Computed properties of SrAgLiSi2 (I-4m2)

SrAgLiSi2 was built from SrAgCuSi2 (I-4m2) by replacing Cu by Li.

Method
Structure relaxed by r2SCAN in a DFT program. Relaxed separately: the hybrid HSE06.

Computing times, on virtual CPUs of a shared AMD EPYC server
Method | k-points | One run
r2SCAN | 9×9×9 | 44 s on 1 CPU
r2SCAN+SOC | 9×9×9 | 1.8 min on 1 CPU
HSE06 | 7×7×7 | 71 s on 2 CPUs
One run is the wall time to compute the 5-atom cell from scratch, at fixed geometry with those k-points, plus any analysis of its bands, orbitals and charges, which differs between methods.

The plasma energy is the unscreened one, from the bands' slopes on the Fermi surface, which was sampled on a fine grid of its own, and not on the k-mesh. It is not the plasmon's energy, which is shifted by transitions between bands. Among metals that have been measured, Drude fits to optical data mostly come within 10% of such values for simple and noble metals. They are up to about 40% lower for transition metals and their compounds, and lower still for strongly correlated ones. The mean over directions is a root mean square. The resistivity is only the part that phonons cause in a perfect, ordered crystal, by the Boltzmann equation with harmonic phonons and no thermal expansion. In tests, half of 74 compounds measured 1.1 to 2 times r2SCAN's value, or 1.2 to 2.1 times PBEsol's, in part from their defects. A quarter measured more, carbides often several times as much, and a few about a third less than was computed. The mean over directions is the inverse of the mean conductivity, and is near a polycrystal's value. HSE06 tends to make a metal's bands too wide and its moments too large, so a GGA is often nearer to measurement.

Structure
data_SrAgLiSi2
_symmetry_space_group_name_H-M 'I-4m2'
_symmetry_Int_Tables_number 119
_cell_length_a 4.349
_cell_length_b 4.349
_cell_length_c 10.636
_cell_angle_alpha 90
_cell_angle_beta 90
_cell_angle_gamma 90
loop_
_atom_site_label
_atom_site_fract_x
_atom_site_fract_y
_atom_site_fract_z
Si1 0 0 0.3915
Li1 0.5 0 0.25
Sr1 0 0 0
Ag1 0 0.5 0.25

Stability
At 0 K, r2SCAN finds no imaginary vibration in a supercell of 135 atoms.

Properties
Property | Method and value
Formation energy (eV/atom) | r2SCAN gives −0.367, HSE06 gives −0.314
Volume per atom (Å³) | r2SCAN gives 20.12, HSE06 gives 20.17
Resistivity from phonons at 300 K (mean over directions), in μΩ cm | r2SCAN gives 16.5
Drude plasma energy (mean over directions), in eV | r2SCAN gives 4.67

It has no band gap in r2SCAN. It has none in HSE06 either.